Crystal record: Sc5Ga2N7 (C2/m)

This crystal was modelled from Sc5In2N7 (C2/m; itself made from ScN by substitution) by replacing In by Ga.

We optimised the atoms and lattice with plane-wave PBE in VASP, keeping the symmetry. We then ran r2SCAN (GPAW) and LDA (GPAW) on the result. For comparison we relaxed it with the machine-learned potential SevenNet-l3i5.

Computing times, on virtual CPUs of a shared server
Method | k-points | One run
PBE (VASP) | 8×8×3 | not given
LDA (GPAW) | 8×8×3 | 10 min on 8 CPUs
r2SCAN (GPAW) | 8×8×3 | 43 min on 8 CPUs
SevenNet-l3i5 | n/a | 1.5 s on 1 CPU
One run is the wall time to compute the 14-atom cell from scratch, at fixed geometry with those k-points, plus any analysis of its bands, orbitals and charges, which differs between methods.

The crystal is monoclinic, C2/m (No. 12), with a = 10.466 Å, b = 3.160 Å, c = 9.437 Å, β = 96.2°. Its sites are N 4i (0.0698, 0, 0.782), 4i (0.2190, 0, 0.365), 2d (0, 1/2, 1/2), 4i (0.6439, 0, 0.073); Sc 2a (0, 0, 0), 4i (0.2862, 0, 0.146), 4i (0.5719, 0, 0.294); Ga 4i (0.1454, 0, 0.572). Sc has 6 N at 2.16 to 2.30 Å; Ga has 6 N at 2.16 to 2.25 Å.

At 0 K, SevenNet-l3i5 finds it unstable, with imaginary vibration at the zone centre (down to 87i cm⁻¹).

Property | Method and value
Band gap (eV) | PBE gives 0.48, r2SCAN gives 0.87, LDA gives 0.39
Formation energy (eV/atom) | PBE gives −1.334, SevenNet-l3i5 gives −1.397
Volume per atom (Å³) | PBE gives 11.08, SevenNet-l3i5 gives 11.09
Bulk modulus (GPa) | SevenNet-l3i5 gives 192
Harmonic-mean electron mass (m_e) | PBE gives 0.341, LDA gives 0.333
Harmonic-mean hole mass (m_e) | PBE gives 0.42, LDA gives 0.42

In PBE the gap is indirect; the valence edge is mainly N p; the conduction edge is mainly Sc d.